Relaxed structures: SnSi3Ge4

In SnSi3Ge4, every Sn atom was replaced by Zr, Ta or Pb. Each began in the structure of SnSi3Ge4, and the atoms and the lattice relaxed within its symmetry.

SnSi3Ge4 (R3m), relaxed in HSE06:
{"group": "R3m", "cell": {"a": 4.022, "c": 39.567}, "sites": [["Ge", "3a", 0, 0, 0.0574], ["Ge", "3a", 0, 0, 0.311], ["Ge", "3a", 0, 0, 0.564], ["Ge", "3a", 0, 0, 0.8171], ["Si", "3a", 0, 0, 0.2501], ["Si", "3a", 0, 0, 0.5031], ["Si", "3a", 0, 0, 0.9971], ["Sn", "3a", 0, 0, 0.7503]]}

ZrSi3Ge4 (R3m), unstable to distortion according to a learned potential, relaxed in r2SCAN:
{"group": "R3m", "cell": {"a": 3.96, "c": 40.741}, "sites": [["Ge", "3a", 0, 0, 0.1812], ["Ge", "3a", 0, 0, 0.4353], ["Ge", "3a", 0, 0, 0.6904], ["Ge", "3a", 0, 0, 0.9461], ["Si", "3a", 0, 0, 0.0046], ["Si", "3a", 0, 0, 0.4945], ["Si", "3a", 0, 0, 0.7495], ["Zr", "3a", 0, 0, 0.2485]]}

ZrSi3Ge4 (R3m), unstable to distortion according to a learned potential, relaxed in PBEsol:
{"group": "R3m", "cell": {"a": 3.936, "c": 40.757}, "sites": [["Ge", "3a", 0, 0, 0.0539], ["Ge", "3a", 0, 0, 0.3096], ["Ge", "3a", 0, 0, 0.5646], ["Ge", "3a", 0, 0, 0.8186], ["Si", "3a", 0, 0, 0.2506], ["Si", "3a", 0, 0, 0.5055], ["Si", "3a", 0, 0, 0.9954], ["Zr", "3a", 0, 0, 0.7518]]}

ZrSi3Ge4 (R3m), unstable to distortion according to a learned potential, relaxed in HSE06:
{"group": "R3m", "cell": {"a": 3.964, "c": 40.783}, "sites": [["Ge", "3a", 0, 0, 0.0539], ["Ge", "3a", 0, 0, 0.3096], ["Ge", "3a", 0, 0, 0.5647], ["Ge", "3a", 0, 0, 0.8189], ["Si", "3a", 0, 0, 0.2505], ["Si", "3a", 0, 0, 0.5055], ["Si", "3a", 0, 0, 0.9953], ["Zr", "3a", 0, 0, 0.7515]]}

TaSi3Ge4 (R3m), unstable to distortion according to a learned potential, relaxed in PBEsol:
{"group": "R3m", "cell": {"a": 3.884, "c": 40.298}, "sites": [["Ge", "3a", 0, 0, 0.0566], ["Ge", "3a", 0, 0, 0.3103], ["Ge", "3a", 0, 0, 0.5639], ["Ge", "3a", 0, 0, 0.8159], ["Si", "3a", 0, 0, 0.2506], ["Si", "3a", 0, 0, 0.504], ["Si", "3a", 0, 0, 0.9967], ["Ta", "3a", 0, 0, 0.752]]}

TaSi3Ge4 (R3m), unstable to distortion according to a learned potential, relaxed in HSE06:
{"group": "R3m", "cell": {"a": 3.907, "c": 40.341}, "sites": [["Ge", "3a", 0, 0, 0.1838], ["Ge", "3a", 0, 0, 0.4359], ["Ge", "3a", 0, 0, 0.6897], ["Ge", "3a", 0, 0, 0.9436], ["Si", "3a", 0, 0, 0.0034], ["Si", "3a", 0, 0, 0.496], ["Si", "3a", 0, 0, 0.7493], ["Ta", "3a", 0, 0, 0.2483]]}

PbSi3Ge4 (R3m), relaxed in HSE06:
{"group": "R3m", "cell": {"a": 4.046, "c": 39.979}, "sites": [["Ge", "3a", 0, 0, 0.0557], ["Ge", "3a", 0, 0, 0.3104], ["Ge", "3a", 0, 0, 0.5644], ["Ge", "3a", 0, 0, 0.8186], ["Pb", "3a", 0, 0, 0.7508], ["Si", "3a", 0, 0, 0.25], ["Si", "3a", 0, 0, 0.504], ["Si", "3a", 0, 0, 0.9961]]}
